Relaxed structures: V3Mo2Rh

Films of V3Mo2Rh with (101) faces were cut to different thicknesses. Each has the bulk's composition, and bare surfaces. Indices refer to the conventional cell of the ordered crystal (P4/mmm). On the cubic axes of the simpler crystal in which Mo and Rh aren't told apart, (101) is of the type {310}. The in-plane lattice was held at the bulk's, and all atoms relaxed.

The (101) surface of V3Mo2Rh (P4/mmm), 5.7 Å film, relaxed in r2SCAN:
12
Lattice="9.6088 0 0 0 3.0452 0 0 0 17.7665" pbc="T T F"
V 5.732 0 6.712
Mo 1.043 1.523 6.698
V 8.76 0 7.438
Rh 3.892 1.523 7.492
Mo 6.752 1.523 8.326
V 1.886 0 8.358
V 4.823 0 9.408
Mo 9.566 1.523 9.441
V 7.558 0 10.329
Rh 2.817 1.523 10.274
V 0.977 0 11.055
Mo 5.666 1.523 11.069

The (101) surface of V3Mo2Rh (P4/mmm), 5.7 Å film, relaxed in PBEsol:
12
Lattice="9.5425 0 0 0 3.0263 0 0 0 17.7665" pbc="T T F"
V 5.745 0 6.708
Mo 1.095 1.513 6.724
Rh 3.868 1.513 7.442
V 8.729 0 7.452
Mo 6.709 1.513 8.339
V 1.895 0 8.408
V 4.768 0 9.358
Mo 9.496 1.513 9.427
V 7.476 0 10.314
Rh 2.795 1.513 10.325
Mo 5.568 1.513 11.042
V 0.918 0 11.059

The (101) surface of V3Mo2Rh (P4/mmm), 8.6 Å film, relaxed in r2SCAN:
18
Lattice="9.6088 0 0 0 3.0452 0 0 0 20.6366" pbc="T T F"
V 5.748 0 6.716
Mo 1.102 1.523 6.671
V 8.773 0 7.457
Rh 3.923 1.523 7.514
V 1.878 0 8.338
Mo 6.767 1.523 8.325
V 4.817 0 9.373
Mo 0.007 1.523 9.391
V 7.676 0 10.318
Rh 2.871 1.523 10.318
Mo 5.736 1.523 11.245
V 0.926 0 11.264
V 3.865 0 12.298
Mo 8.584 1.523 12.311
Rh 1.82 1.523 13.122
V 6.579 0 13.18
V 9.604 0 13.921
Mo 4.641 1.523 13.966

The (101) surface of V3Mo2Rh (P4/mmm), 8.6 Å film, relaxed in PBEsol:
18
Lattice="9.5425 0 0 0 3.0263 0 0 0 20.6366" pbc="T T F"
V 5.732 0 6.738
Mo 1.108 1.513 6.693
V 8.722 0 7.478
Rh 3.894 1.513 7.516
Mo 6.728 1.513 8.348
V 1.877 0 8.359
V 4.791 0 9.373
Mo 0.015 1.513 9.391
V 7.623 0 10.318
Rh 2.852 1.513 10.318
Mo 5.689 1.513 11.246
V 0.913 0 11.264
V 3.826 0 12.278
Mo 8.518 1.513 12.288
Rh 1.809 1.513 13.12
V 6.524 0 13.159
V 9.514 0 13.898
Mo 4.595 1.513 13.944

The (101) surface of V3Mo2Rh (P4/mmm), 11.5 Å film, relaxed in r2SCAN:
24
Lattice="9.6088 0 0 0 3.0452 0 0 0 23.5067" pbc="T T F"
Mo 1.142 1.523 6.648
V 5.765 0 6.716
V 8.787 0 7.445
Rh 3.929 1.523 7.523
V 1.897 0 8.326
Mo 6.772 1.523 8.317
V 4.792 0 9.378
Mo 0.016 1.523 9.363
V 7.681 0 10.323
Rh 2.862 1.523 10.369
Mo 5.743 1.523 11.24
V 0.884 0 11.261
V 3.893 0 12.246
Mo 8.642 1.523 12.266
Rh 1.915 1.523 13.138
V 6.705 0 13.183
V 9.593 0 14.129
Mo 4.761 1.523 14.144
V 2.879 0 15.181
Mo 7.613 1.523 15.19
Rh 0.848 1.523 15.984
V 5.599 0 16.061
V 8.62 0 16.791
Mo 3.634 1.523 16.859

The (101) surface of V3Mo2Rh (P4/mmm), 11.5 Å film, relaxed in PBEsol:
24
Lattice="9.5425 0 0 0 3.0263 0 0 0 23.5067" pbc="T T F"
V 5.748 0 6.742
Mo 1.149 1.513 6.684
V 8.73 0 7.475
Rh 3.903 1.513 7.526
Mo 6.731 1.513 8.348
V 1.893 0 8.361
V 4.76 0 9.384
Mo 0.019 1.513 9.374
V 7.624 0 10.335
Rh 2.84 1.513 10.381
Mo 5.704 1.513 11.246
V 0.869 0 11.266
V 3.874 0 12.24
Mo 8.582 1.513 12.261
Rh 1.903 1.513 13.126
V 6.662 0 13.172
V 9.526 0 14.123
Mo 4.725 1.513 14.133
V 2.85 0 15.146
Mo 7.555 1.513 15.159
V 5.556 0 16.032
Rh 0.841 1.513 15.98
V 8.538 0 16.765
Mo 3.594 1.513 16.822
